Computed properties of Co6PbSb (P4/mmm)

Co6PbSb was derived from Ni6PbSb (P4/mmm; itself made from Ni3Pb by substitution) by replacing Ni by Co.

Method
The geometry is from PBE (Quantum ESPRESSO, 45 Ry cutoff) under symmetry constraints. Values from the machine-learned potential MACE-MPA-0 follow a separate relaxation.

Computing times, on virtual CPUs of a shared server
Method | k-points | One run
PBE (Quantum ESPRESSO) | 10×10×5 | 4 min on 16 CPUs
MACE-MPA-0 | n/a | under 1 s on 1 CPU
One run is the wall time to compute the 8-atom cell from scratch, at fixed geometry with those k-points, plus any analysis of its bands, orbitals and charges, which differs between methods.

The density of states is a broadened average over interpolated bands, and can be 20% or more from the value at the Fermi level itself. The spins were started parallel, and another order may lie lower.

Structure
The crystal is tetragonal (P4/mmm). Its primitive cell in POSCAR format:
Co6PbSb
1.0
3.7513 0 0
0 3.7513 0
0 0 7.5029
Co Sb Pb
6 1 1
Direct
0.5 0.5 0
0 0.5 0.2419
0.5 0 0.2419
0.5 0.5 0.5
0 0.5 0.7581
0.5 0 0.7581
0 0 0
0 0 0.5

Stability
At 0 K, MACE-MPA-0 finds no imaginary vibration in a supercell of 32 atoms. In PBE it is unstable against its elements.

Properties
Formation energy (eV/atom): PBE gives 0.349, MACE-MPA-0 gives 0.278
Spin moment per atom (μB): PBE gives 0.70
Volume per atom (Å³): PBE gives 13.20, MACE-MPA-0 gives 13.27
Bulk modulus (GPa): MACE-MPA-0 gives 162
Density of states at E_F (states/eV per atom): PBE gives 1.67

It has no band gap in PBE, and the states at the Fermi level are mainly Co d. In VASP, PBE gives a formation energy of 0.298 eV/atom.